Relaxed structures: MgZnO2

One point defect at a time was put into MgZnO2: Mg vacancy (site 1 of 3); Mg vacancy (site 3 of 3); Zn vacancy (site 1 of 3). The perfect cell has 36 atoms. Its lattice was held, and the atoms relaxed.

MgZnO2 (P3m1), relaxed in PBEsol (Quantum ESPRESSO):
{"group": "P3m1", "cell": {"a": 3.262, "c": 15.397}, "sites": [["Mg", "1a", 0, 0, 0.1643], ["Mg", "1c", "2/3", "1/3", 0.6649], ["Mg", "1c", "2/3", "1/3", 0.9975], ["O", "1a", 0, 0, 0.2935], ["O", "1a", 0, 0, 0.6291], ["O", "1a", 0, 0, 0.9621], ["O", "1c", "2/3", "1/3", 0.1262], ["O", "1c", "2/3", "1/3", 0.462], ["O", "1c", "2/3", "1/3", 0.7941], ["Zn", "1a", 0, 0, 0.5005], ["Zn", "1a", 0, 0, 0.8336], ["Zn", "1c", "2/3", "1/3", 0.3329]]}

A neutral Mg vacancy (site 1 of 3) in MgZnO2 (P3m1), 36-atom cell, spin-polarized, relaxed in PBEsol (Quantum ESPRESSO):
{"group": "P31m", "cell": {"a": 5.65, "c": 15.397}, "sites": [["Mg", "2b", "1/3", "2/3", 0.829], ["Mg", "3c", 0, 0.3321, 0.3367], ["Mg", "3c", 0, 0.334, 0.0035], ["O", "1a", 0, 0, 0.0395], ["O", "1a", 0, 0, 0.3728], ["O", "1a", 0, 0, 0.6918], ["O", "2b", "1/3", "2/3", 0.0431], ["O", "2b", "1/3", "2/3", 0.371], ["O", "2b", "1/3", "2/3", 0.7006], ["O", "3c", 0, 0.3318, 0.2085], ["O", "3c", 0, 0.3359, 0.5358], ["O", "3c", 0, 0.3863, 0.8788], ["Zn", "1a", 0, 0, 0.1665], ["Zn", "1a", 0, 0, 0.5013], ["Zn", "2b", "1/3", "2/3", 0.169], ["Zn", "2b", "1/3", "2/3", 0.4988], ["Zn", "3c", 0, 0.3301, 0.6658]]}

A neutral Mg vacancy (site 3 of 3) in MgZnO2 (P3m1), 36-atom cell, spin-polarized, relaxed in PBEsol (Quantum ESPRESSO):
{"group": "P31m", "cell": {"a": 5.65, "c": 15.397}, "sites": [["Mg", "1a", 0, 0, 0.0064], ["Mg", "2b", "1/3", "2/3", 0.0009], ["Mg", "2b", "1/3", "2/3", 0.3311], ["Mg", "3c", 0, 0.6683, 0.8378], ["O", "1a", 0, 0, 0.1862], ["O", "1a", 0, 0, 0.5416], ["O", "1a", 0, 0, 0.8759], ["O", "2b", "1/3", "2/3", 0.2023], ["O", "2b", "1/3", "2/3", 0.5421], ["O", "2b", "1/3", "2/3", 0.8726], ["O", "3c", 0, 0.6313, 0.3772], ["O", "3c", 0, 0.6621, 0.0352], ["O", "3c", 0, 0.6672, 0.7084], ["Zn", "1a", 0, 0, 0.6698], ["Zn", "2b", "1/3", "2/3", 0.6698], ["Zn", "3c", 0, 0.6668, 0.1645], ["Zn", "3c", 0, 0.6701, 0.4987]]}

A neutral Zn vacancy (site 1 of 3) in MgZnO2 (P3m1), 36-atom cell, spin-polarized, relaxed in PBEsol (Quantum ESPRESSO):
{"group": "P31m", "cell": {"a": 5.65, "c": 15.397}, "sites": [["Mg", "1a", 0, 0, 0.8355], ["Mg", "2b", "1/3", "2/3", 0.8385], ["Mg", "3c", 0, 0.3293, 0.0039], ["Mg", "3c", 0, 0.3366, 0.3348], ["O", "1a", 0, 0, 0.0437], ["O", "1a", 0, 0, 0.3454], ["O", "1a", 0, 0, 0.7059], ["O", "2b", "1/3", "2/3", 0.0361], ["O", "2b", "1/3", "2/3", 0.3714], ["O", "2b", "1/3", "2/3", 0.7091], ["O", "3c", 0, 0.3308, 0.875], ["O", "3c", 0, 0.3424, 0.2039], ["O", "3c", 0, 0.3726, 0.5419], ["Zn", "1a", 0, 0, 0.1754], ["Zn", "2b", "1/3", "2/3", 0.164], ["Zn", "2b", "1/3", "2/3", 0.4986], ["Zn", "3c", 0, 0.333, 0.6662]]}
